Computed properties of Sc2MnC2 (C2/m)

The starting structure is a calculated one from the Alexandria database (agm005818657).

How was it computed?
We optimised the atoms and lattice with plane-wave r2SCAN in VASP, keeping the symmetry. For comparison we relaxed it with PBEsol (VASP) and the machine-learned potential PET-OMat-S.

Computing times, on virtual CPUs of a shared Intel Xeon server
Method | k-points | One run
r2SCAN (VASP) | 8×8×6 | not given
PBEsol (VASP) | 8×8×6 | not given
MGGAC (VASP) | 8×8×6 | not given
LAK (VASP) | 8×8×6 | not given
HSE06 (VASP) | 4×4×3 | not given
PET-OMat-S | n/a | under 1 s on 1 CPU
PBEsol+DMFT (w2dynamics) | 8×8×6 | 8 min on 8 CPUs
One run is the wall time to compute the 10-atom cell from scratch, at fixed geometry with those k-points, plus any analysis of its bands, orbitals and charges, which differs between methods. DMFT's k-points and times are for primitive cells, which can have fewer atoms, and one run covers its bands and all the iterations of its loop.

The properties listed below are for a state with no moment on Mn. The formation energy's elemental references include diamond-cubic C and antiferromagnetic fcc Mn. Optical values are for the mean permittivity over polarisations, from direct transitions, broadened by 0.1 eV or more, and lack excitons, local fields and phonons. They have a k-mesh of their own (12×12×8), which can leave them a few per cent off. Free electrons have Gaussian fillings of 0.2 eV here, and an assumed damping of 0.1 eV. In tests on known metals, the reflectance of orange or red light was typically 5 points off, but up to 30 in coloured ones such as copper and gold. In tests on known crystals, the index and extinction at 193 nm were typically 0.1 off, and at times 0.6.

Where are the atoms?
The crystal is monoclinic, C2/m (No. 12), with a = 10.329 Å, b = 4.682 Å, c = 6.230 Å, β = 119.1°. Its sites are C 4i (0.1840, 0, 0.113), 4i (0.5142, 0, 0.283); Sc 4i (0.0318, 0, 0.273), 4i (0.6773, 0, 0.113); Mn 4i (0.3672, 0, 0.370). Mn has 3 C at 1.79 to 1.90 Å.

What does the calculation predict?
Property | r2SCAN | PBEsol | PET-OMat-S
Formation energy (eV/atom) | −0.492 | −0.482 | −0.487
Volume per atom (Å³) | 13.17 | 12.77 | 13.19
Reflectance at 589 nm (%) | 38.3 | 43.1 | n/a
Refractive index at 589 nm | 2.81 | 2.98 | n/a
Extinction coefficient at 193 nm | 1.78 | 1.81 | n/a
Bulk modulus (GPa) | n/a | n/a | 133

It has no band gap in r2SCAN. In GPAW, PBEsol gives a reflectance at 589 nm of 39.6% (while in VASP it gives 43.1%). Dynamical mean-field theory (PBEsol+DMFT in w2dynamics; U = 6 eV and J = 0.76 eV on Mn d) describes the paramagnet at 600 K. Such results depend on U and J. The paramagnet is a Fermi liquid. It has a mass enhancement of 1.2 and no large unscreened d moment.

What is known of its stability?
At 0 K, PET-OMat-S finds no imaginary vibration in a supercell of 80 atoms.